Relaxed structures: Ca3Al2Si2

Films of Ca3Al2Si2 were cut with (010) or (100) faces. Each has the bulk's composition, and bare surfaces. The in-plane lattice was held at the bulk's, and all atoms relaxed.

The (100) surface of Ca3Al2Si2 (Immm), 10.2 Å film, relaxed in r2SCAN:
35
Lattice="18.4531 0 0 0 4.5483 0 0 0 21.1211" pbc="T T F"
Ca 9.227 2.274 6.287
Al 1.27 2.274 6.416
Al 17.183 2.274 6.416
Ca 3.616 0 6.468
Si 6.713 0 6.452
Si 11.741 0 6.452
Ca 14.837 0 6.468
Ca 0 0 8.476
Al 7.961 0 8.478
Al 10.492 0 8.478
Si 2.654 2.274 8.496
Ca 5.856 2.274 8.464
Ca 12.597 2.274 8.464
Si 15.8 2.274 8.496
Ca 3.499 0 10.561
Si 6.634 0 10.561
Si 11.819 0 10.561
Ca 14.954 0 10.561
Al 1.27 2.274 10.561
Ca 9.227 2.274 10.561
Al 17.184 2.274 10.561
Ca 0 0 12.645
Al 7.961 0 12.643
Al 10.492 0 12.643
Si 2.654 2.274 12.625
Si 15.8 2.274 12.625
Ca 5.856 2.274 12.658
Ca 12.597 2.274 12.658
Ca 3.616 0 14.654
Si 6.713 0 14.669
Si 11.741 0 14.669
Ca 14.837 0 14.654
Al 1.27 2.274 14.705
Al 17.183 2.274 14.705
Ca 9.227 2.274 14.834

The (100) surface of Ca3Al2Si2 (Immm), 10.2 Å film, relaxed in PBEsol:
35
Lattice="18.3926 0 0 0 4.4585 0 0 0 21.1211" pbc="T T F"
Ca 9.196 2.229 6.311
Si 6.694 0 6.444
Si 11.699 0 6.444
Al 1.271 2.229 6.432
Al 17.122 2.229 6.432
Ca 3.613 0 6.514
Ca 14.78 0 6.514
Ca 0 0 8.497
Al 7.937 0 8.491
Al 10.455 0 8.491
Si 2.659 2.229 8.51
Ca 5.825 2.229 8.494
Ca 12.568 2.229 8.494
Si 15.734 2.229 8.51
Ca 3.49 0 10.561
Si 6.607 0 10.561
Si 11.785 0 10.561
Ca 14.903 0 10.561
Al 1.268 2.229 10.561
Ca 9.196 2.229 10.561
Al 17.124 2.229 10.561
Ca 0 0 12.624
Al 7.937 0 12.63
Al 10.455 0 12.63
Si 2.659 2.229 12.612
Ca 5.825 2.229 12.627
Ca 12.568 2.229 12.627
Si 15.734 2.229 12.612
Ca 3.613 0 14.607
Ca 14.78 0 14.607
Si 6.694 0 14.677
Si 11.699 0 14.677
Al 1.271 2.229 14.689
Al 17.122 2.229 14.689
Ca 9.196 2.229 14.81
